Relaxed structures: La4InTe3

One point defect at a time was put into La4InTe3: Te vacancy (site 1 of 2); In interstitial. The perfect cell has 32 atoms. Its lattice was held, and the atoms relaxed.

La4InTe3 (I4/mmm), relaxed in r2SCAN+D3(BJ):
{"group": "I4/mmm", "cell": {"a": 6.481, "c": 13.001}, "sites": [["In", "2a", 0, 0, 0], ["La", "4c", 0, 0.5, 0], ["La", "4e", 0, 0, 0.2482], ["Te", "2b", 0, 0, 0.5], ["Te", "4d", 0, 0.5, 0.25]]}

A neutral Te vacancy (site 1 of 2) in La4InTe3 (I4/mmm), 32-atom cell, relaxed in r2SCAN:
{"group": "I4/mmm", "cell": {"a": 9.217, "c": 26.159}, "sites": [["In", "4c", 0, 0.5, 0], ["In", "4e", 0, 0, 0.2518], ["La", "4e", 0, 0, 0.1265], ["La", "4e", 0, 0, 0.3755], ["La", "8f", 0.25, 0.25, 0.25], ["La", "8g", 0, 0.5, 0.1235], ["La", "8h", 0.2497, 0.2497, 0.5], ["Te", "2a", 0, 0, 0], ["Te", "4d", 0, 0.5, 0.25], ["Te", "16m", 0.2496, 0.2496, 0.3752]]}

A neutral Te vacancy (site 1 of 2) in La4InTe3 (I4/mmm), 32-atom cell, relaxed in PBEsol:
{"group": "I4/mmm", "cell": {"a": 9.063, "c": 25.677}, "sites": [["In", "4c", 0, 0.5, 0], ["In", "4e", 0, 0, 0.2523], ["La", "4e", 0, 0, 0.1252], ["La", "4e", 0, 0, 0.3772], ["La", "8f", 0.25, 0.25, 0.25], ["La", "8g", 0, 0.5, 0.125], ["La", "8h", 0.2496, 0.2496, 0], ["Te", "2a", 0, 0, 0], ["Te", "4d", 0, 0.5, 0.25], ["Te", "16m", 0.2496, 0.2496, 0.3752]]}

A neutral Te vacancy (site 1 of 2) in La4InTe3 (I4/mmm), 32-atom cell, relaxed in r2SCAN+D3(BJ):
{"group": "I4/mmm", "cell": {"a": 9.165, "c": 26.002}, "sites": [["In", "4c", 0, 0.5, 0], ["In", "4e", 0, 0, 0.252], ["La", "4e", 0, 0, 0.1264], ["La", "4e", 0, 0, 0.3761], ["La", "8f", 0.25, 0.25, 0.25], ["La", "8g", 0, 0.5, 0.1237], ["La", "8h", 0.249, 0.249, 0.5], ["Te", "2a", 0, 0, 0], ["Te", "4d", 0, 0.5, 0.25], ["Te", "16m", 0.2497, 0.2497, 0.3751]]}

A neutral In interstitial in La4InTe3 (I4/mmm), 32-atom cell, relaxed in r2SCAN:
33
Lattice="6.5174 -6.5174 0 -6.5174 -6.5174 0 0 -6.5174 -13.0796" pbc="T T T"
In 0.011 -13.024 -13.076
In 0.004 -6.514 -13.064
La 0.002 -16.293 -13.04
La -3.258 -13.033 -13.04
Te -3.26 -9.777 -12.925
La -0.037 -13.072 -9.856
Te 3.222 -13.073 -9.868
Te -0.038 -9.813 -9.868
La 3.216 -9.819 -9.865
Te -0.047 -16.337 -9.8
Te -3.302 -13.081 -9.8
La -0.037 -6.554 -9.849
La -3.303 -9.82 -9.738
Te -0.113 -13.148 -6.658
La -0.21 -9.759 -6.679
In 3.315 -9.719 -6.693
La -3.241 -6.728 -6.679
In -3.353 -9.871 -6.532
Te -0.024 -6.541 -6.536
La 3.224 -6.535 -6.545
La -0.018 -3.293 -6.545
In 1.854 -11.18 -4.952
La -3.216 -9.733 -3.294
Te 3.284 -6.426 -3.273
Te 0.091 -3.233 -3.273
La 0.016 -13.019 -3.235
Te -0.031 -9.653 -3.166
Te -3.136 -6.548 -3.166
La 0.03 -6.487 -3.22
La 3.451 -9.584 -2.98
Te -3.258 -9.775 -0.025
La 3.268 -6.51 -0.009
La 0.007 -3.25 -0.009

A neutral In interstitial in La4InTe3 (I4/mmm), 32-atom cell, relaxed in PBEsol:
33
Lattice="6.4082 -6.4082 0 -6.4082 -6.4082 0 0 -6.4082 -12.8384" pbc="T T T"
La 0.001 -16.03 -12.792
La -3.213 -12.815 -12.792
In -0.005 -6.413 -12.805
Te -3.207 -9.615 -12.698
Te 3.17 -12.85 -9.693
La 3.166 -9.65 -9.727
Te -0.034 -9.646 -9.693
Te -0.042 -16.056 -9.611
Te -3.24 -12.858 -9.611
La -0.033 -12.85 -9.637
La -3.244 -9.652 -9.59
La -0.032 -6.441 -9.618
In 3.261 -9.555 -6.582
La -0.192 -9.548 -6.563
La -3.14 -6.6 -6.563
Te -0.081 -12.898 -6.502
In -3.295 -9.704 -6.408
Te 0.01 -6.398 -6.414
La 3.189 -6.42 -6.416
La -0.011 -3.219 -6.416
In 1.78 -11.037 -4.871
La -0.024 -12.84 -3.169
La -3.166 -9.574 -3.205
La 0.026 -6.382 -3.211
Te 3.211 -6.323 -3.21
Te 0.085 -3.197 -3.21
Te -0.029 -9.507 -3.11
Te -3.099 -6.437 -3.11
La 3.381 -9.435 -2.933
Te -3.205 -9.613 -0.038
In 0 -6.408 -0.002
La 3.204 -6.405 -0.012
La 0.003 -3.204 -0.012

A neutral In interstitial in La4InTe3 (I4/mmm), 32-atom cell, relaxed in r2SCAN+D3(BJ):
33
Lattice="6.4809 -6.4809 0 -6.4809 -6.4809 0 0 -6.4809 -13.0011" pbc="T T T"
La 0.002 -16.203 -12.961
La -3.241 -12.96 -12.961
In 0.003 -6.478 -12.982
Te -3.242 -9.723 -12.849
La -0.037 -12.998 -9.793
Te 3.204 -12.999 -9.81
Te -0.038 -9.758 -9.81
La 3.198 -9.764 -9.81
La -0.037 -6.518 -9.782
Te -0.046 -16.244 -9.739
Te -3.282 -13.008 -9.739
La -3.284 -9.765 -9.682
In 3.297 -9.665 -6.651
Te -0.107 -13.068 -6.612
La -0.208 -9.695 -6.639
La -3.214 -6.689 -6.639
In -3.336 -9.817 -6.491
Te -0.018 -6.498 -6.496
La 3.209 -6.499 -6.503
La -0.018 -3.272 -6.503
In 1.834 -11.128 -4.926
La -3.198 -9.679 -3.271
Te 3.264 -6.391 -3.254
Te 0.09 -3.217 -3.254
La 0.009 -12.953 -3.212
La 0.032 -6.449 -3.209
Te -0.029 -9.601 -3.149
Te -3.12 -6.509 -3.149
La 3.429 -9.533 -2.967
Te -3.24 -9.721 -0.027
In 0.01 -6.471 0.001
La 3.248 -6.475 -0.01
La 0.006 -3.233 -0.01
